Relaxed structures: CoIr3Ni2Si3

In CoIr3Ni2Si3, every Co atom was replaced by Fe or Ru. Each began in the structure of CoIr3Ni2Si3, and the atoms and the lattice relaxed within its symmetry.

FeIr3Ni2Si3 (P3m1), spin-polarized, relaxed in PBEsol (VASP):
{"group": "P3m1", "cell": {"a": 3.823, "c": 9.616}, "sites": [["Fe", "1b", "1/3", "2/3", 0.6639], ["Ir", "1b", "1/3", "2/3", 0.4054], ["Ir", "1b", "1/3", "2/3", 0.9185], ["Ir", "1c", "2/3", "1/3", 0.5789], ["Ni", "1a", 0, 0, 0.0921], ["Ni", "1c", "2/3", "1/3", 0.2436], ["Si", "1a", 0, 0, 0.3291], ["Si", "1a", 0, 0, 0.7589], ["Si", "1c", "2/3", "1/3", 0.0096]]}

RuIr3Ni2Si3 (P3m1), relaxed in PBEsol (VASP):
{"group": "P3m1", "cell": {"a": 3.851, "c": 9.858}, "sites": [["Ir", "1b", "1/3", "2/3", 0.396], ["Ir", "1b", "1/3", "2/3", 0.9275], ["Ir", "1c", "2/3", "1/3", 0.56], ["Ni", "1a", 0, 0, 0.0929], ["Ni", "1c", "2/3", "1/3", 0.2422], ["Ru", "1b", "1/3", "2/3", 0.6618], ["Si", "1a", 0, 0, 0.3231], ["Si", "1a", 0, 0, 0.7832], ["Si", "1c", "2/3", "1/3", 0.0133]]}
